Relaxed structures: TiV2Ga3

In TiV2Ga3, every V atom was replaced by Nb or W. Each began in the structure of TiV2Ga3, and the atoms and the lattice relaxed within its symmetry.

TiV2Ga3 (Cmmm), relaxed in PBEsol (our DFT code):
{"group": "Cmmm", "cell": {"a": 3.776, "b": 11.221, "c": 3.963}, "sites": [["Ga", "2c", 0, 0.5, 0.5], ["Ga", "4j", 0, 0.1678, 0.5], ["Ti", "2a", 0, 0, 0], ["V", "4i", 0, 0.3266, 0]]}

TiV2Ga3 (Cmmm), relaxed in r2SCAN+D3(BJ) (our DFT code):
{"group": "Cmmm", "cell": {"a": 3.766, "b": 11.232, "c": 3.969}, "sites": [["Ga", "2c", 0, 0.5, 0.5], ["Ga", "4j", 0, 0.168, 0.5], ["Ti", "2a", 0, 0, 0], ["V", "4i", 0, 0.3272, 0]]}

TiV2Ga3 (Cmmm), relaxed in MS-PBEl (VASP):
{"group": "Cmmm", "cell": {"a": 3.818, "b": 11.352, "c": 3.991}, "sites": [["Ga", "2c", 0, 0.5, 0.5], ["Ga", "4j", 0, 0.1688, 0.5], ["Ti", "2a", 0, 0, 0], ["V", "4i", 0, 0.327, 0]]}

TiV2Ga3 (Cmmm), relaxed in HSE06 (our DFT code):
{"group": "Cmmm", "cell": {"a": 3.777, "b": 11.273, "c": 4.021}, "sites": [["Ga", "2c", 0, 0.5, 0.5], ["Ga", "4j", 0, 0.1684, 0.5], ["Ti", "2a", 0, 0, 0], ["V", "4i", 0, 0.3273, 0]]}

TiNb2Ga3 (Cmmm), relaxed in PBEsol (our DFT code):
{"group": "Cmmm", "cell": {"a": 3.918, "b": 11.838, "c": 4.054}, "sites": [["Ga", "2c", 0, 0.5, 0.5], ["Ga", "4j", 0, 0.1646, 0.5], ["Nb", "4i", 0, 0.3343, 0], ["Ti", "2a", 0, 0, 0]]}

TiNb2Ga3 (Cmmm), relaxed in r2SCAN+D3(BJ) (our DFT code):
{"group": "Cmmm", "cell": {"a": 3.931, "b": 11.831, "c": 4.057}, "sites": [["Ga", "2c", 0, 0.5, 0.5], ["Ga", "4j", 0, 0.1645, 0.5], ["Nb", "4i", 0, 0.3346, 0], ["Ti", "2a", 0, 0, 0]]}

TiNb2Ga3 (Cmmm), relaxed in HSE06 (our DFT code):
{"group": "Cmmm", "cell": {"a": 3.954, "b": 11.843, "c": 4.096}, "sites": [["Ga", "2c", 0, 0.5, 0.5], ["Ga", "4j", 0, 0.1653, 0.5], ["Nb", "4i", 0, 0.3348, 0], ["Ti", "2a", 0, 0, 0]]}

TiW2Ga3 (Cmmm), unstable to distortion according to a learned potential, relaxed in PBEsol (our DFT code):
{"group": "Cmmm", "cell": {"a": 4.322, "b": 9.955, "c": 4.196}, "sites": [["Ga", "2c", 0, 0.5, 0.5], ["Ga", "4j", 0, 0.1662, 0.5], ["Ti", "2a", 0, 0, 0], ["W", "4i", 0, 0.3298, 0]]}

TiW2Ga3 (Cmmm), unstable to distortion according to a learned potential, relaxed in r2SCAN+D3(BJ) (our DFT code):
{"group": "Cmmm", "cell": {"a": 4.308, "b": 9.998, "c": 4.188}, "sites": [["Ga", "2c", 0, 0.5, 0.5], ["Ga", "4j", 0, 0.1665, 0.5], ["Ti", "2a", 0, 0, 0], ["W", "4i", 0, 0.3297, 0]]}

TiW2Ga3 (Cmmm), unstable to distortion according to a learned potential, relaxed in MS-PBEl (VASP):
{"group": "Cmmm", "cell": {"a": 4.354, "b": 9.938, "c": 4.239}, "sites": [["Ga", "2c", 0, 0.5, 0.5], ["Ga", "4j", 0, 0.167, 0.5], ["Ti", "2a", 0, 0, 0], ["W", "4i", 0, 0.3295, 0]]}

TiW2Ga3 (Cmmm), unstable to distortion according to a learned potential, relaxed in HSE06 (our DFT code):
{"group": "Cmmm", "cell": {"a": 4.357, "b": 9.912, "c": 4.248}, "sites": [["Ga", "2c", 0, 0.5, 0.5], ["Ga", "4j", 0, 0.167, 0.5], ["Ti", "2a", 0, 0, 0], ["W", "4i", 0, 0.3292, 0]]}

TiNb2Ga3 (Cmmm), held on the lattice of TiV2Ga3, relaxed in r2SCAN (our DFT code):
{"group": "Cmmm", "cell": {"a": 3.788, "b": 11.308, "c": 3.994}, "sites": [["Ga", "2c", 0, 0.5, 0.5], ["Ga", "4j", 0, 0.1643, 0.5], ["Nb", "4i", 0, 0.3351, 0], ["Ti", "2a", 0, 0, 0]]}

TiNb2Ga3 (Cmmm), held on the lattice of TiV2Ga3, relaxed in PBEsol (our DFT code):
{"group": "Cmmm", "cell": {"a": 3.776, "b": 11.222, "c": 3.963}, "sites": [["Ga", "2c", 0, 0.5, 0.5], ["Ga", "4j", 0, 0.1643, 0.5], ["Nb", "4i", 0, 0.335, 0], ["Ti", "2a", 0, 0, 0]]}

TiNb2Ga3 (Cmmm), held on the lattice of TiV2Ga3, relaxed in r2SCAN+D3(BJ) (our DFT code):
{"group": "Cmmm", "cell": {"a": 3.766, "b": 11.232, "c": 3.969}, "sites": [["Ga", "2c", 0, 0.5, 0.5], ["Ga", "4j", 0, 0.1642, 0.5], ["Nb", "4i", 0, 0.3351, 0], ["Ti", "2a", 0, 0, 0]]}

TiNb2Ga3 (Cmmm), held on the lattice of TiV2Ga3, relaxed in HSE06 (our DFT code):
{"group": "Cmmm", "cell": {"a": 3.777, "b": 11.274, "c": 4.021}, "sites": [["Ga", "2c", 0, 0.5, 0.5], ["Ga", "4j", 0, 0.1647, 0.5], ["Nb", "4i", 0, 0.3352, 0], ["Ti", "2a", 0, 0, 0]]}
